Relaxed structures: Ni2SiO4

In Ni2SiO4, one Si atom in 4 was replaced by Ga, Sb or Bi. All runs used one cell of 28 atoms, in which the atoms and the lattice relaxed.

Ga substituting for Si in Ni2SiO4 (Fd-3m), 1 in 4, spin-polarized, relaxed in PBEsol (VASP):
{"group": "P-4m2", "cell": {"a": 5.682, "c": 8.113}, "sites": [["Ga", "1a", 0, 0, 0], ["Ni", "4j", 0, 0.251, 0.6222], ["Ni", "4k", 0.2514, 0.5, 0.8719], ["O", "4j", 0, 0.2606, 0.3673], ["O", "4j", 0, 0.2662, 0.8646], ["O", "4k", 0.2399, 0.5, 0.1285], ["O", "4k", 0.2608, 0.5, 0.6176], ["Si", "1c", 0.5, 0.5, 0.5], ["Si", "2g", 0, 0.5, 0.249]]}

Sb substituting for Si in Ni2SiO4 (Fd-3m), 1 in 4, spin-polarized, relaxed in PBEsol (VASP):
{"group": "P-4m2", "cell": {"a": 5.763, "c": 8.191}, "sites": [["Ni", "4j", 0, 0.2545, 0.6151], ["Ni", "4k", 0.2586, 0.5, 0.8673], ["O", "4j", 0, 0.2609, 0.3648], ["O", "4j", 0, 0.2769, 0.8533], ["O", "4k", 0.2335, 0.5, 0.1271], ["O", "4k", 0.2622, 0.5, 0.6154], ["Sb", "1a", 0, 0, 0], ["Si", "1c", 0.5, 0.5, 0.5], ["Si", "2g", 0, 0.5, 0.2487]]}

Bi substituting for Si in Ni2SiO4 (Fd-3m), 1 in 4, spin-polarized, relaxed in PBEsol (VASP):
{"group": "P-4m2", "cell": {"a": 5.786, "c": 8.272}, "sites": [["Bi", "1a", 0, 0, 0], ["Ni", "4j", 0, 0.2558, 0.6116], ["Ni", "4k", 0.258, 0.5, 0.8632], ["O", "4j", 0, 0.2618, 0.3635], ["O", "4j", 0, 0.2889, 0.8415], ["O", "4k", 0.2328, 0.5, 0.126], ["O", "4k", 0.2627, 0.5, 0.613], ["Si", "1c", 0.5, 0.5, 0.5], ["Si", "2g", 0, 0.5, 0.2479]]}
